Relaxed structures: Zr2Nb2C3

One point defect at a time was put into Zr2Nb2C3: C vacancy (next to 6 Nb); Zr vacancy; Nb-on-Zr antisite. The perfect cell has 28 atoms. Its lattice was held, and the atoms relaxed.

Zr2Nb2C3 (R-3m), relaxed in r2SCAN+SOC:
{"group": "R-3m", "cell": {"a": 3.225, "c": 31.644}, "sites": [["C", "3a", 0, 0, 0], ["C", "6c", 0, 0, 0.2524], ["Nb", "6c", 0, 0, 0.3744], ["Zr", "6c", 0, 0, 0.1221]]}

A neutral C vacancy (next to 6 Nb) in Zr2Nb2C3 (R-3m), 28-atom cell, relaxed in r2SCAN:
{"group": "R-3m", "cell": {"a": 6.45, "c": 31.66}, "sites": [["C", "6c", 0, 0, 0.2535], ["C", "9e", 0, 0.5, 0], ["C", "18h", 0.0011, 0.5006, 0.7473], ["Nb", "6c", 0, 0, 0.372], ["Nb", "18h", 0.013, 0.5065, 0.3748], ["Zr", "6c", 0, 0, 0.1198], ["Zr", "18h", 0.0016, 0.5008, 0.1217]]}

A neutral C vacancy (next to 6 Nb) in Zr2Nb2C3 (R-3m), 28-atom cell, relaxed in PBEsol:
{"group": "R-3m", "cell": {"a": 6.4, "c": 31.378}, "sites": [["C", "6c", 0, 0, 0.2532], ["C", "9e", 0, 0.5, 0], ["C", "18h", 0.0011, 0.5006, 0.7473], ["Nb", "6c", 0, 0, 0.3721], ["Nb", "18h", 0.0127, 0.5063, 0.3748], ["Zr", "6c", 0, 0, 0.12], ["Zr", "18h", 0.0021, 0.5011, 0.1219]]}

A neutral C vacancy (next to 6 Nb) in Zr2Nb2C3 (R-3m), 28-atom cell, relaxed in r2SCAN+SOC:
{"group": "R-3m", "cell": {"a": 6.45, "c": 31.644}, "sites": [["C", "6c", 0, 0, 0.2535], ["C", "9e", 0, 0.5, 0], ["C", "18h", 0.0011, 0.5006, 0.7473], ["Nb", "6c", 0, 0, 0.372], ["Nb", "18h", 0.013, 0.5065, 0.3748], ["Zr", "6c", 0, 0, 0.1198], ["Zr", "18h", 0.0016, 0.5008, 0.1218]]}

A neutral Zr vacancy in Zr2Nb2C3 (R-3m), 28-atom cell, relaxed in r2SCAN:
{"group": "R3m", "cell": {"a": 6.45, "c": 31.66}, "sites": [["C", "3a", 0, 0, 0.2494], ["C", "3a", 0, 0, 0.4998], ["C", "3a", 0, 0, 0.7519], ["C", "9b", 0.0005, 0.5003, 0.4995], ["C", "9b", 0.0059, 0.503, 0.7521], ["C", "9b", 0.1672, 0.3344, 0.5811], ["Nb", "3a", 0, 0, 0.1304], ["Nb", "3a", 0, 0, 0.8724], ["Nb", "9b", 0.0067, 0.5034, 0.1261], ["Nb", "9b", 0.1682, 0.3365, 0.2061], ["Zr", "3a", 0, 0, 0.6207], ["Zr", "9b", 0.0038, 0.5019, 0.6204], ["Zr", "9b", 0.1676, 0.3352, 0.7138]]}

A neutral Zr vacancy in Zr2Nb2C3 (R-3m), 28-atom cell, relaxed in PBEsol:
{"group": "R3m", "cell": {"a": 6.4, "c": 31.378}, "sites": [["C", "3a", 0, 0, 0.2481], ["C", "3a", 0, 0, 0.5002], ["C", "3a", 0, 0, 0.7507], ["C", "9b", 0.001, 0.5005, 0.7521], ["C", "9b", 0.167, 0.3339, 0.8337], ["C", "9b", 0.169, 0.3381, 0.5815], ["Nb", "3a", 0, 0, 0.1274], ["Nb", "3a", 0, 0, 0.87], ["Nb", "9b", 0.0022, 0.5011, 0.1269], ["Nb", "9b", 0.1692, 0.3384, 0.2073], ["Zr", "3a", 0, 0, 0.3793], ["Zr", "9b", 0.002, 0.501, 0.6201], ["Zr", "9b", 0.1683, 0.3366, 0.7124]]}

A neutral Zr vacancy in Zr2Nb2C3 (R-3m), 28-atom cell, relaxed in r2SCAN+SOC:
{"group": "R3m", "cell": {"a": 6.45, "c": 31.644}, "sites": [["C", "3a", 0, 0, 0.2494], ["C", "3a", 0, 0, 0.4998], ["C", "3a", 0, 0, 0.7518], ["C", "9b", 0.0005, 0.5003, 0.4995], ["C", "9b", 0.0058, 0.5029, 0.752], ["C", "9b", 0.1672, 0.3345, 0.5812], ["Nb", "3a", 0, 0, 0.1304], ["Nb", "3a", 0, 0, 0.8724], ["Nb", "9b", 0.0068, 0.5034, 0.1262], ["Nb", "9b", 0.1682, 0.3365, 0.2061], ["Zr", "3a", 0, 0, 0.6207], ["Zr", "9b", 0.0037, 0.5019, 0.6204], ["Zr", "9b", 0.1676, 0.3352, 0.7138]]}

A neutral Nb-on-Zr antisite in Zr2Nb2C3 (R-3m), 28-atom cell, relaxed in r2SCAN:
{"group": "R3m", "cell": {"a": 6.45, "c": 31.66}, "sites": [["C", "3a", 0, 0, 0.2479], ["C", "3a", 0, 0, 0.4999], ["C", "3a", 0, 0, 0.7524], ["C", "9b", 0.167, 0.334, 0.581], ["C", "9b", 0.1672, 0.3344, 0.8331], ["C", "9b", 0.1689, 0.3377, 0.0847], ["Nb", "3a", 0, 0, 0.1242], ["Nb", "3a", 0, 0, 0.3811], ["Nb", "3a", 0, 0, 0.8755], ["Nb", "9b", 0.0002, 0.5001, 0.1257], ["Nb", "9b", 0.0003, 0.5002, 0.8743], ["Zr", "3a", 0, 0, 0.6215], ["Zr", "9b", 0.0021, 0.501, 0.3775], ["Zr", "9b", 0.1677, 0.3354, 0.9563]]}

A neutral Nb-on-Zr antisite in Zr2Nb2C3 (R-3m), 28-atom cell, relaxed in PBEsol:
{"group": "R3m", "cell": {"a": 6.4, "c": 31.378}, "sites": [["C", "3a", 0, 0, 0.2478], ["C", "3a", 0, 0, 0.5001], ["C", "3a", 0, 0, 0.752], ["C", "9b", 0.0005, 0.5003, 0.7521], ["C", "9b", 0.001, 0.5005, 0.5002], ["C", "9b", 0.0045, 0.5022, 0.2488], ["Nb", "3a", 0, 0, 0.1248], ["Nb", "3a", 0, 0, 0.6192], ["Nb", "3a", 0, 0, 0.8756], ["Nb", "9b", 0.1667, 0.3335, 0.2076], ["Nb", "9b", 0.1669, 0.3337, 0.459], ["Zr", "3a", 0, 0, 0.3783], ["Zr", "9b", 0.0022, 0.5011, 0.3771], ["Zr", "9b", 0.1675, 0.335, 0.956]]}

A neutral Nb-on-Zr antisite in Zr2Nb2C3 (R-3m), 28-atom cell, relaxed in r2SCAN+SOC:
{"group": "R3m", "cell": {"a": 6.45, "c": 31.644}, "sites": [["C", "3a", 0, 0, 0.2479], ["C", "3a", 0, 0, 0.4999], ["C", "3a", 0, 0, 0.7524], ["C", "9b", 0.167, 0.3341, 0.581], ["C", "9b", 0.1673, 0.3345, 0.8331], ["C", "9b", 0.1688, 0.3376, 0.0847], ["Nb", "3a", 0, 0, 0.1239], ["Nb", "3a", 0, 0, 0.381], ["Nb", "3a", 0, 0, 0.8757], ["Nb", "9b", 0.0002, 0.5001, 0.8743], ["Nb", "9b", 0.0002, 0.5001, 0.1257], ["Zr", "3a", 0, 0, 0.6215], ["Zr", "9b", 0.0022, 0.5011, 0.3774], ["Zr", "9b", 0.1677, 0.3353, 0.9563]]}
